CaGa3Al (I4mm)

CaGa3Al was built from BaGa3Al (I4mm) by replacing Ba by Ca.

Our DFT code relaxed the cell in r2SCAN, with our DFT code's soft PAW datasets, plane waves to 500 eV, Gaussian smearing of 0.1 eV. A copy was also relaxed with the machine-learned potential PET-OMAD-S.

Computing times, on virtual CPUs of a shared AMD EPYC server
Method | k-points | One run
r2SCAN (our DFT code) | 8×8×8 | 62 s on 1 CPU
r2SCAN+rVV10+SOC (our DFT code) | 8×8×8 | 79 s on 1 CPU
OFR2 (VASP) | 8×8×8 | not given
HSE06 (our DFT code) | 7×7×7 | 52 s on 4 CPUs
HISS (our DFT code) | 7×7×7 | 61 s on 4 CPUs
PET-OMAD-S | n/a | under 1 s on 1 CPU
One run is the wall time to compute the 5-atom cell from scratch, at fixed geometry with those k-points, plus any analysis of its bands, orbitals and charges, which differs between methods.

The plasma energy is the unscreened one, from the bands' slopes on the Fermi surface, which was sampled on a fine grid of its own, and not on the k-mesh. It is not the plasmon's energy, which is shifted by transitions between bands. Among metals that have been measured, Drude fits to optical data mostly come within 10% of such values for simple and noble metals. They are up to about 40% lower for transition metals and their compounds, and lower still for strongly correlated ones. The mean over directions is a root mean square, and can be far from the value in any one direction: here the values in the basal plane and along c differ by a factor of up to 2.0. The product ρλ of resistivity and mean free path follows from the Fermi surface alone, which was sampled on a fine grid of its own, and not on the k-mesh. It assumes one mean free path λ for all electrons, and gives neither ρ nor λ by itself. The smaller it is, the less resistivity a thin film's or wire's surfaces add. As a guide to real films it is rough: among metals that have been measured, fits to resistivity against thickness match it for some, and are larger for most, at times tenfold. The mean over directions is a harmonic one, and can be far from the value in any one direction: here the values in the basal plane and along c differ by a factor of up to 3.2.

data_CaGa3Al
_symmetry_space_group_name_H-M 'I4mm'
_symmetry_Int_Tables_number 107
_cell_length_a 4.342
_cell_length_b 4.342
_cell_length_c 10.709
_cell_angle_alpha 90
_cell_angle_beta 90
_cell_angle_gamma 90
loop_
_atom_site_label
_atom_site_fract_x
_atom_site_fract_y
_atom_site_fract_z
Al1 0 0 0.3798
Ga1 0 0 0.6115
Ga2 0 0.5 0.2469
Ca1 0 0 0.0043

At 0 K, PBEsol in our DFT code finds it unstable, with imaginary vibration at the zone centre (down to 30i cm⁻¹).

Property | Method and value
Formation energy (eV/atom) | r2SCAN gives −0.375, PET-OMAD-S gives −0.337
Volume per atom (Å³) | r2SCAN gives 20.18, PET-OMAD-S gives 19.90
Drude plasma energy (mean over directions), in eV | r2SCAN gives 4.75
Resistivity times mean free path, ρλ (mean over directions), in 10⁻¹⁶ Ω m² | r2SCAN gives 23.5

It has no band gap in r2SCAN. It has none in HSE06 or HISS either.